Crystal record: Cs4Ge2S3Se3 (Cm)

This crystal was derived from Rb4Ge2S3Se3 (Cm; itself made from Rb2GeSe3 by substitution) by replacing Rb by Cs.

How was it computed?
GPAW relaxed the cell in PBEsol, with GPAW's PBE PAW data sets, plane waves to 500 eV, Gaussian smearing of 0.02 eV. That geometry also served for the hybrid HSE06@PBE (GPAW). A copy was also relaxed with the machine-learned potential PET-OMAD-S.

Computing times, on virtual CPUs of a shared server
Method | k-points | One run
PBEsol (GPAW) | 5×5×4 | 3.3 min on 4 CPUs
r2SCAN (VASP) | 5×5×4 | not given
HSE06@PBE (GPAW) | 3×3×2 | 3 min on 4 CPUs
PET-OMAD-S | n/a | under 1 s on 1 CPU
One run is the wall time to compute the 12-atom cell from scratch, at fixed geometry with those k-points, plus any analysis of its bands, orbitals and charges, which differs between methods.

The HSE06@PBE k-mesh misses a band edge, which was reached by a step of 0.12 eV along the PBEsol bands. The formation energy's elemental references include the S8 molecule.

What does the calculation predict?
Method | Band gap (eV) | Formation energy (eV/atom) | Volume per atom (Å³) | Bulk modulus (GPa)
PBEsol | 2.02 | −0.957 | 35.34 | n/a
HSE06@PBE | 3.06 | n/a | n/a | n/a
PET-OMAD-S | n/a | −0.954 | 35.13 | 13

In PBEsol the gap is indirect; the valence edge is mainly Se p; the conduction edge is mainly Ge s and S p. Local-orbital PBE in the program CP2K disagrees on the volume per atom, giving 39.19 Å³.

What is known of its stability?
At 0 K, PET-OMAD-S finds no imaginary vibration in a supercell of 48 atoms.

Where are the atoms?
The crystal is monoclinic (Cm). Its primitive cell in POSCAR format:
Cs4Ge2S3Se3
1.0
7.0683 -3.622 -0.1049
7.0683 3.622 -0.1049
-5.8607 0 8.369
S Ge Se Cs
3 2 3 4
Direct
0.7093 0.7093 0.7697
0.2279 0.7611 0.0021
0.7611 0.2279 0.0021
0.1109 0.1109 0.1782
0.8823 0.8823 0.8216
0.2913 0.2913 0.2234
0.1104 0.1104 0.4035
0.894 0.894 0.6056
0.2059 0.2059 0.8159
0.7972 0.7972 0.1697
0.4268 0.4268 0.6483
0.5829 0.5829 0.36